Relaxed structures: TiW

One point defect at a time was put into TiW: Ti-on-W antisite (next to 12 Ti and 2 W); W vacancy (next to 4 Ti and 4 W). The perfect cell has 32 atoms. Its lattice was held, and the atoms relaxed.

A neutral W vacancy (next to 4 Ti and 4 W) in TiW (Pmmn), 32-atom cell, relaxed in r2SCAN:
31
Lattice="-4.5024 6.3606 0 -4.5024 -6.3606 0 -4.5024 0 9.0352" pbc="T T T"
Ti -4.502 0.113 0.863
W -4.502 -3.195 1.055
W -6.745 -1.6 1.113
W -2.26 -1.6 1.113
Ti -9.005 -0.04 1.098
W -6.76 1.572 1.129
W -2.245 1.572 1.129
W -4.502 3.182 1.123
Ti -6.782 -3.126 3.236
W -6.727 0 3.245
W -2.278 0 3.245
Ti -6.725 3.234 3.236
Ti -4.502 -1.565 3.367
Ti -4.502 1.58 3.401
Ti -9.005 -1.502 3.488
Ti -9.005 1.563 3.512
Ti -6.834 -4.778 5.546
Ti -6.673 1.582 5.546
Ti -6.839 -1.573 5.614
Ti -6.668 4.788 5.614
W -9.005 3.247 5.733
W -9.005 -3.203 5.754
Ti -4.502 -0.09 5.764
Ti -9.005 0.414 6.27
W -9.005 -4.782 7.89
Ti -6.569 -3.35 7.938
W -9.005 -1.654 7.882
Ti -6.939 3.01 7.938
W -9.005 4.724 7.892
W -11.312 -0.059 7.965
W -6.698 -0.059 7.965

A neutral W vacancy (next to 4 Ti and 4 W) in TiW (Pmmn), 32-atom cell, relaxed in PBEsol:
31
Lattice="-4.4611 6.3031 0 -4.4611 -6.3031 0 -4.4611 0 8.9841" pbc="T T T"
Ti -4.461 0.101 0.87
W -4.461 -3.166 1.057
W -6.686 -1.59 1.11
W -2.236 -1.59 1.11
Ti -8.922 -0.033 1.095
W -6.698 1.56 1.124
W -2.224 1.56 1.124
W -4.461 3.151 1.117
Ti -6.714 -3.106 3.24
W -6.664 0.001 3.244
W -2.258 0.001 3.244
Ti -6.669 3.197 3.24
Ti -4.461 -1.55 3.342
Ti -4.461 1.56 3.382
Ti -8.922 -1.485 3.461
Ti -8.922 1.543 3.479
Ti -6.769 -4.73 5.517
Ti -6.615 1.573 5.517
Ti -6.772 -1.56 5.583
Ti -6.611 4.743 5.583
W -8.922 -3.17 5.708
Ti -4.461 -0.083 5.71
W -8.922 3.206 5.678
Ti -8.922 0.425 6.241
W -8.922 -4.741 7.841
W -8.922 -1.642 7.837
W -8.922 4.683 7.842
Ti -6.517 -3.313 7.886
W -11.204 -0.061 7.913
W -6.64 -0.061 7.913
Ti -6.867 2.99 7.886
